Computed properties of MgYAg2 (P4/mmm)

MgYAg2 was modelled from MgYAu2 (P63/mmc) by relaxing it anew from a structure of space group P4/mmm, then replacing Au by Ag.

How was it computed?
We optimised the atoms and lattice with plane-wave r2SCAN, keeping the symmetry. For comparison we relaxed it with the hybrid HSE06, PBEsol and the machine-learned potential PET-OMat-S.

Computing times, on virtual CPUs of a shared AMD EPYC server
Method | k-points | One run
r2SCAN | 12×12×6 | 45 s on 1 CPU
PBEsol | 12×12×6 | 22 s on 1 CPU
r2SCAN+SOC | 12×12×6 | 74 s on 1 CPU
HSE06 | 10×10×5 | 53 s on 4 CPUs
PET-OMat-S | n/a | under 1 s on 1 CPU
One run is the wall time to compute the 4-atom cell from scratch, at fixed geometry with those k-points, plus any analysis of its bands, orbitals and charges, which differs between methods.

The Fermi velocity is from interpolated bands, which at times puts it 10 to 20% too low. HSE06 tends to make a metal's bands too wide and its moments too large, so a GGA is often nearer to measurement. The density of states is a broadened average over interpolated bands, and can be 20% or more from the value at the Fermi level itself.

What does the calculation predict?
Property | r2SCAN | HSE06 | PBEsol | PET-OMat-S
Formation energy (eV/atom) | −0.253 | −0.263 | −0.277 | −0.282
Volume per atom (Å³) | 21.09 | 21.52 | 20.49 | 21.53
Bulk modulus (GPa) | 67 | n/a | 70 | 57
Density of states at E_F (states/eV per atom) | 0.54 | 0.52 | 0.60 | n/a
Shear modulus (GPa) | 25 | n/a | 25 | 20
Debye temperature from elasticity (K) | 239 | n/a | 236 | 212
Mean Fermi velocity (10⁵ m/s) | 6.3 | 6.0 | 5.5 | n/a

It has no band gap in r2SCAN. It has none in HSE06 either.

What is known of its stability?
At 0 K, PET-OMat-S finds no imaginary vibration in a supercell of 64 atoms.

Where are the atoms?
The crystal is tetragonal (P4/mmm). Its primitive cell in extended XYZ format, in Å:
4
Lattice="3.4758 0 0 0 3.4758 0 0 0 6.9837" pbc="T T T"
Mg 0 0 3.492
Y 0 0 0
Ag 1.738 1.738 1.921
Ag 1.738 1.738 5.063